Relaxed structures: Li2InSbSe4

Films of Li2InSbSe4 with (100) faces were cut to different thicknesses. Each has the bulk's composition, and bare surfaces. The in-plane lattice was held at the bulk's, and all atoms relaxed.

Li2InSbSe4 (I-4m2), relaxed in r2SCAN:
{"group": "I-4m2", "cell": {"a": 5.617, "c": 11.326}, "sites": [["In", "2d", 0, 0.5, 0.75], ["Li", "2a", 0, 0, 0], ["Li", "2c", 0, 0.5, 0.25], ["Sb", "2b", 0, 0, 0.5], ["Se", "4e", 0, 0, 0.2507], ["Se", "4f", 0, 0.5, 0.5084]]}

The (100) surface of Li2InSbSe4 (I-4m2), 5.6 Å film, relaxed in r2SCAN:
16
Lattice="5.6176 0 0 0 11.3271 0 0 0 15.7872" pbc="T T F"
Se 2.809 2.976 6.052
Se 0 11.049 6.22
Li 0 2.88 6.437
Sb 2.809 11.184 6.484
Se 0 5.906 6.714
Se 2.809 8.504 6.714
Li 2.809 5.591 6.806
In 0 8.546 7.176
In 2.809 2.883 8.612
Li 0 11.255 8.981
Se 2.809 0.242 9.073
Se 0 2.84 9.074
Sb 0 5.521 9.303
Li 2.809 8.543 9.35
Se 2.809 5.386 9.567
Se 0 8.639 9.736

The (100) surface of Li2InSbSe4 (I-4m2), 5.6 Å film, relaxed in PBEsol:
16
Lattice="5.5744 0 0 0 11.1686 0 0 0 15.7872" pbc="T T F"
Se 2.787 2.867 6.134
Se 0 10.979 6.201
Sb 2.787 11.097 6.5
Li 0 2.763 6.557
Se 2.787 8.336 6.63
Se 0 5.768 6.687
Li 2.787 5.594 6.873
In 0 8.438 7.077
In 2.787 2.854 8.71
Li 0 0.01 8.915
Se 2.787 0.184 9.1
Se 0 2.751 9.157
Li 2.787 8.348 9.231
Sb 0 5.513 9.287
Se 2.787 5.395 9.587
Se 0 8.452 9.653

The (100) surface of Li2InSbSe4 (I-4m2), 8.4 Å film, relaxed in r2SCAN:
24
Lattice="5.6176 0 0 0 11.3271 0 0 0 18.5744" pbc="T T F"
Se 0 11.109 6.277
Se 0 5.852 6.366
Se 2.809 8.504 6.386
Se 2.809 2.811 6.633
Li 2.809 5.534 6.648
In 0 8.428 6.626
Sb 2.809 11.181 6.573
Li 0 2.954 6.709
Li 0 0.021 9.287
Se 2.809 0.063 9.287
Se 0 2.91 9.287
In 2.809 2.934 9.287
Sb 0 5.71 9.287
Se 2.809 5.741 9.287
Li 2.809 8.486 9.287
Se 0 8.643 9.287
Se 2.809 2.811 11.941
Li 0 2.954 11.866
Li 2.809 5.534 11.926
In 0 8.428 11.948
Sb 2.809 11.181 12.002
Se 0 5.852 12.209
Se 2.809 8.504 12.188
Se 0 11.109 12.298

The (100) surface of Li2InSbSe4 (I-4m2), 8.4 Å film, relaxed in PBEsol:
24
Lattice="5.5744 0 0 0 11.1686 0 0 0 18.5744" pbc="T T F"
Se 0 11.038 6.313
Se 0 5.743 6.398
Se 2.787 8.33 6.4
Se 2.787 2.738 6.624
In 0 8.337 6.62
Sb 2.787 11.067 6.579
Li 0 2.852 6.722
Li 2.787 5.557 6.661
Li 0 0.046 9.287
Se 2.787 0.008 9.287
Se 0 2.818 9.287
In 2.787 2.855 9.287
Sb 0 5.639 9.287
Se 2.787 5.625 9.287
Li 2.787 8.373 9.287
Se 0 8.506 9.287
Li 0 2.852 11.853
Li 2.787 5.557 11.913
Se 2.787 2.738 11.951
In 0 8.337 11.954
Sb 2.787 11.067 11.995
Se 0 5.743 12.177
Se 2.787 8.33 12.174
Se 0 11.038 12.262

The (100) surface of Li2InSbSe4 (I-4m2), 11.1 Å film, relaxed in r2SCAN:
32
Lattice="5.6176 0 0 0 11.3271 0 0 0 21.3616" pbc="T T F"
Se 0 11.119 6.13
Se 2.809 2.9 6.282
Sb 2.809 11.229 6.416
Se 0 5.905 6.481
Li 0 2.72 6.568
Se 2.809 8.5 6.577
Li 2.809 5.618 6.656
In 0 8.561 6.856
In 2.809 2.857 8.894
Se 2.809 0.115 9.021
Sb 0 5.662 9.114
Se 0 2.839 9.176
Li 0 11.316 9.244
Se 2.809 5.589 9.352
Li 2.809 8.5 9.374
Se 0 8.514 9.483
Se 2.809 2.851 11.879
Li 0 2.837 11.988
Se 0 11.252 12.01
Li 2.809 5.652 12.118
Se 2.809 8.503 12.185
Sb 2.809 11.326 12.248
Se 0 5.778 12.341
In 0 8.521 12.468
In 2.809 2.898 14.506
Li 0 11.281 14.706
Se 0 2.836 14.785
Li 2.809 8.384 14.793
Se 2.809 0.241 14.881
Sb 0 5.565 14.946
Se 0 8.563 15.08
Se 2.809 5.456 15.231

The (100) surface of Li2InSbSe4 (I-4m2), 11.1 Å film, relaxed in PBEsol:
32
Lattice="5.5744 0 0 0 11.1686 0 0 0 21.3616" pbc="T T F"
Se 0 11.043 6.202
Se 2.787 2.811 6.361
Se 0 5.762 6.524
Sb 2.787 11.112 6.492
Se 2.787 8.32 6.581
Li 0 2.72 6.666
Li 2.787 5.606 6.749
In 0 8.443 6.838
In 2.787 2.805 8.986
Se 2.787 0.058 9.105
Sb 0 5.59 9.169
Li 0 11.167 9.19
Se 0 2.773 9.261
Li 2.787 8.375 9.328
Se 2.787 5.526 9.409
Se 0 8.408 9.477
Se 2.787 2.823 11.885
Li 0 2.791 12.033
Se 0 11.11 11.952
Se 2.787 8.358 12.1
Sb 2.787 0.005 12.193
Li 2.787 5.583 12.171
Se 0 5.642 12.257
In 0 8.389 12.376
In 2.787 2.858 14.524
Li 0 0.022 14.613
Li 2.787 8.304 14.696
Se 2.787 0.178 14.838
Se 0 2.736 14.781
Sb 0 5.527 14.87
Se 0 8.395 15.001
Se 2.787 5.459 15.16

The (100) surface of Li2InSbSe4 (I-4m2), 13.9 Å film, relaxed in r2SCAN:
40
Lattice="5.6176 0 0 0 11.3271 0 0 0 24.1487" pbc="T T F"
Se 0 11.156 6.234
Se 0 5.878 6.345
Se 2.809 2.816 6.525
Se 2.809 8.497 6.488
Sb 2.809 11.26 6.532
Li 2.809 5.654 6.627
Li 0 2.807 6.702
In 0 8.492 6.665
Sb 0 5.681 9.146
Li 0 0.001 9.24
Se 2.809 0.099 9.205
In 2.809 2.887 9.185
Se 0 2.866 9.308
Se 2.809 5.628 9.297
Li 2.809 8.479 9.268
Se 0 8.571 9.324
Se 2.809 2.77 12.074
Li 0 2.888 12.074
Li 2.809 5.578 12.074
Se 0 5.758 12.074
In 0 8.408 12.074
Se 2.809 8.494 12.074
Se 0 11.191 12.074
Sb 2.809 11.245 12.074
Se 0 2.866 14.841
Se 0 8.571 14.825
Li 0 0.001 14.909
Se 2.809 0.099 14.944
Se 2.809 5.628 14.852
Li 2.809 8.479 14.881
In 2.809 2.887 14.963
Sb 0 5.681 15.003
Li 0 2.807 17.447
Li 2.809 5.654 17.522
In 0 8.492 17.484
Se 2.809 2.816 17.623
Sb 2.809 11.26 17.616
Se 2.809 8.497 17.661
Se 0 5.878 17.804
Se 0 11.156 17.914

The (100) surface of Li2InSbSe4 (I-4m2), 13.9 Å film, relaxed in PBEsol:
40
Lattice="5.5744 0 0 0 11.1686 0 0 0 24.1487" pbc="T T F"
Se 0 11.065 6.282
Se 0 5.75 6.392
Se 2.787 8.331 6.513
Se 2.787 2.766 6.554
Sb 2.787 11.121 6.568
Li 2.787 5.598 6.682
In 0 8.384 6.678
Li 0 2.78 6.75
Li 0 0.022 9.229
Se 2.787 0.054 9.237
In 2.787 2.832 9.218
Sb 0 5.61 9.173
Se 0 2.8 9.346
Se 2.787 5.561 9.33
Li 2.787 8.372 9.278
Se 0 8.463 9.336
Se 2.787 2.742 12.074
Li 0 2.822 12.074
Li 2.787 5.522 12.074
Se 0 5.64 12.074
In 0 8.294 12.074
Se 2.787 8.338 12.074
Se 0 11.073 12.074
Sb 2.787 11.096 12.074
Se 0 2.8 14.803
Se 2.787 5.561 14.819
Se 0 8.463 14.812
Li 0 0.022 14.92
Se 2.787 0.054 14.911
In 2.787 2.832 14.931
Li 2.787 8.372 14.871
Sb 0 5.61 14.976
Li 0 2.78 17.398
Li 2.787 5.598 17.467
In 0 8.384 17.47
Se 2.787 2.766 17.595
Se 2.787 8.331 17.635
Sb 2.787 11.121 17.581
Se 0 5.75 17.757
Se 0 11.065 17.867
